Relaxed structures: GaB5N3P3

In GaB5N3P3, every Ga atom was replaced by Al or In. Each began in the structure of GaB5N3P3, and the atoms and the lattice relaxed within its symmetry.

AlB5N3P3 (Cm), relaxed in r2SCAN (VASP):
{"group": "Cm", "cell": {"a": 11.229, "b": 2.866, "c": 7.303, "beta": 106.33}, "sites": [["Al", "2a", 0.1562, 0.5, 0.7696], ["B", "2a", 0.0767, 0.5, 0.1435], ["B", "2a", 0.2157, 0, 0.4432], ["B", "2a", 0.2525, 0, 0.0587], ["B", "2a", 0.358, 0.5, 0.7322], ["B", "2a", 0.4671, 0.5, 0.3656], ["N", "2a", 0.0817, 0, 0.2707], ["N", "2a", 0.1746, 0.5, 0.0364], ["N", "2a", 0.232, 0.5, 0.564], ["P", "2a", 0.0005, 0, 0.6381], ["P", "2a", 0.3538, 0, 0.3126], ["P", "2a", 0.3811, 0, 0.9155]]}

AlB5N3P3 (Cm), relaxed in PBEsol (VASP):
{"group": "Cm", "cell": {"a": 11.248, "b": 2.82, "c": 7.339, "beta": 105.65}, "sites": [["Al", "2a", 0.1578, 0.5, 0.7722], ["B", "2a", 0.0813, 0.5, 0.1509], ["B", "2a", 0.2148, 0, 0.4423], ["B", "2a", 0.2532, 0, 0.0605], ["B", "2a", 0.3528, 0.5, 0.7261], ["B", "2a", 0.4697, 0.5, 0.3658], ["N", "2a", 0.0831, 0, 0.2717], ["N", "2a", 0.1766, 0.5, 0.0407], ["N", "2a", 0.2298, 0.5, 0.5591], ["P", "2a", 0.3547, 0, 0.3133], ["P", "2a", 0.3786, 0, 0.9119], ["P", "2a", 0.4974, 0.5, 0.6357]]}

InB5N3P3 (Cm), unstable to distortion according to a learned potential, relaxed in PBEsol (VASP):
{"group": "Cm", "cell": {"a": 12.228, "b": 2.602, "c": 8.374, "beta": 90.09}, "sites": [["B", "2a", 0.1518, 0.5, 0.2437], ["B", "2a", 0.1655, 0, 0.5], ["B", "2a", 0.2871, 0, 0.0782], ["B", "2a", 0.3074, 0.5, 0.6587], ["B", "2a", 0.485, 0.5, 0.3309], ["In", "2a", 0.0595, 0.5, 0.8714], ["N", "2a", 0.1159, 0, 0.3264], ["N", "2a", 0.2062, 0.5, 0.5575], ["N", "2a", 0.2332, 0.5, 0.1266], ["P", "2a", 0.3388, 0, 0.8385], ["P", "2a", 0.4448, 0, 0.1605], ["P", "2a", 0.4549, 0.5, 0.5575]]}

InB5N3P3 (Cm), held on the lattice of GaB5N3P3, relaxed in r2SCAN (VASP):
{"group": "Cm", "cell": {"a": 11.409, "b": 2.825, "c": 7.529, "beta": 102.24}, "sites": [["B", "2a", 0.1118, 0.5, 0.1915], ["B", "2a", 0.2173, 0, 0.4439], ["B", "2a", 0.2666, 0, 0.0677], ["B", "2a", 0.336, 0.5, 0.7104], ["B", "2a", 0.4718, 0.5, 0.3571], ["In", "2a", 0.1291, 0.5, 0.7804], ["N", "2a", 0.0924, 0, 0.2826], ["N", "2a", 0.1943, 0.5, 0.0749], ["N", "2a", 0.2262, 0.5, 0.5465], ["P", "2a", 0.3631, 0, 0.304], ["P", "2a", 0.3685, 0, 0.8843], ["P", "2a", 0.4729, 0.5, 0.607]]}

InB5N3P3 (Cm), held on the lattice of GaB5N3P3, relaxed in PBEsol (VASP):
{"group": "Cm", "cell": {"a": 11.363, "b": 2.811, "c": 7.491, "beta": 102.58}, "sites": [["B", "2a", 0.1094, 0.5, 0.1882], ["B", "2a", 0.2159, 0, 0.4432], ["B", "2a", 0.2662, 0, 0.0674], ["B", "2a", 0.3353, 0.5, 0.7114], ["B", "2a", 0.4736, 0.5, 0.3567], ["In", "2a", 0.1298, 0.5, 0.78], ["N", "2a", 0.0924, 0, 0.2811], ["N", "2a", 0.1952, 0.5, 0.0742], ["N", "2a", 0.2257, 0.5, 0.5461], ["P", "2a", 0.3629, 0, 0.3065], ["P", "2a", 0.3717, 0, 0.8884], ["P", "2a", 0.472, 0.5, 0.6068]]}
